Relaxed structures: GeHfO4

A uniaxial stress strained GeHfO4 along [001]. Positive strain is tensile. Indices refer to the conventional cell of the ordered crystal (Cmmm). The atoms and the rest of the lattice relaxed, so that the only stress is the imposed one.

GeHfO4 (Cmmm), -0.8% uniaxial strain along [001], relaxed in PBE (GPAW):
{"group": "Cmmm", "cell": {"a": 6.615, "b": 6.728, "c": 3.054}, "sites": [["Ge", "2a", 0, 0, 0], ["Hf", "2c", 0, 0.5, 0.5], ["O", "4g", 0.2094, 0.5, 0], ["O", "4j", 0, 0.1842, 0.5]]}

GeHfO4 (Cmmm), -1.6% uniaxial strain along [001], relaxed in PBE (GPAW):
{"group": "Cmmm", "cell": {"a": 6.639, "b": 6.736, "c": 3.029}, "sites": [["Ge", "2a", 0, 0, 0], ["Hf", "2c", 0, 0.5, 0.5], ["O", "4g", 0.2098, 0.5, 0], ["O", "4j", 0, 0.1842, 0.5]]}

GeHfO4 (Cmmm), -2.4% uniaxial strain along [001], relaxed in PBE (GPAW):
{"group": "Cmmm", "cell": {"a": 6.664, "b": 6.745, "c": 3.004}, "sites": [["Ge", "2a", 0, 0, 0], ["Hf", "2c", 0, 0.5, 0.5], ["O", "4g", 0.2101, 0.5, 0], ["O", "4j", 0, 0.1842, 0.5]]}

GeHfO4 (Cmmm), -2.4% uniaxial strain along [001], other dimensions held, relaxed in PBE (GPAW):
{"group": "Cmmm", "cell": {"a": 6.591, "b": 6.719, "c": 3.004}, "sites": [["Ge", "2a", 0, 0, 0], ["Hf", "2c", 0, 0.5, 0.5], ["O", "4g", 0.2107, 0.5, 0], ["O", "4j", 0, 0.1846, 0.5]]}
